Magnetic moments of Sr6Gd2In4O15 (C2)

The starting structure is that of Sr6Y2Al4O15 (C2), with Y replaced by Gd, and Al replaced by In.

Method
VASP relaxed the atoms and the lattice in PBE+U, with PBE PAW potentials (O, Sr_sv, In_d, Gd), a 520 eV cutoff, Gaussian smearing of 0.05 eV, U = 6 eV on Gd f and 4×4×3 k-points along the computed cell's own vectors. The spins are collinear and spin–orbit coupling is left out, so no moment has an orbital part. An atom's moment is the part within a sphere round it, so the atoms' moments needn't add up to the cell's. In a test, a search of spin orders like the one below ended with antiparallel spins for three in four known antiferromagnets, and with parallel ones for seven in eight ferromagnets.

Computing times, on virtual CPUs of a shared Intel Xeon server
Method | k-points | Work | Runs | Total CPU time
PBE+U (VASP) | 4×4×3 | 1 cell of 27 atoms, relaxed | 3 | 8.2 h
A total includes any relaxation, mostly from another method's geometry, and further runs for band edges, spin states, other properties or references, whose cells and meshes can differ.

The PBE+U formation energy is against the pure elements, each relaxed by the same method. It includes the fitted corrections of Wang et al. (2021) that the Materials Project uses: −0.687 eV for each O. In a test on known compounds, such values lay typically 0.05 eV per atom from measured enthalpies, and over 0.18 in one case of ten. It doesn't show whether the crystal is stable against other compounds.

Results
Net spin moment of the 27-atom cell: PBE+U gives 14.00 μB
Formation energy: PBE+U gives −2.784 eV/atom
Volume: PBE+U gives 16.65 Å³ per atom

In PBE+U the state given has parallel spins, and a gap at the computed k-points. Its spins started with sizes of 7 μB on Gd. The crystal was first relaxed from a start with parallel spins, and one other pattern of signs was then tried at that geometry. The first state is the one given. The other had antiparallel spins that cancel, and lay within 1 meV per atom of Gd of it, above or below. So small a difference leaves the true order open. The relaxation kept the symmetry of the atoms and their starting spins. Any distortions of under 0.02 Å were then averaged out.

Structure
The crystal is monoclinic (C2). Its 27-atom cell in POSCAR format:
Sr6Gd2In4O15
1.0
8.6722 -3.0097 0.0672
8.6722 3.0097 0.0672
-0.0262 0 8.6119
O Sr In Gd
15 6 4 2
Direct
0.8988 0.8198 0.0116
0.1802 0.1012 0.9884
0.4721 0.0597 0.2189
0.9403 0.5279 0.7811
0.9324 0.5229 0.2182
0.4771 0.0676 0.7818
0.4243 0.7555 0.3202
0.2445 0.5757 0.6798
0.8848 0.1601 0.2611
0.8399 0.1152 0.7389
0.239 0.5709 0.3012
0.4291 0.761 0.6988
0.7799 0.889 0.4874
0.111 0.2201 0.5126
0.465 0.535 0
0.7013 0.6586 0.5051
0.3414 0.2987 0.4949
0.6414 0.7227 0.9897
0.2773 0.3586 0.0103
0.0433 0.9567 0
0.1008 0.8992 0.5
0.8463 0.8136 0.2487
0.1864 0.1537 0.7513
0.5282 0.4722 0.2376
0.5278 0.4718 0.7624
0.853 0.8367 0.7485
0.1633 0.147 0.2515

Spin moments in μB, in the same order of atoms:
PBE+U: −0.01 −0.01 −0.01 −0.01 −0.01 −0.01 −0.01 −0.01 −0.01 −0.01 0.00 0.00 −0.01 −0.01 0.00 0.00 0.00 0.00 0.00 0.00 0.00 0.00 0.00 0.00 0.00 6.84 6.84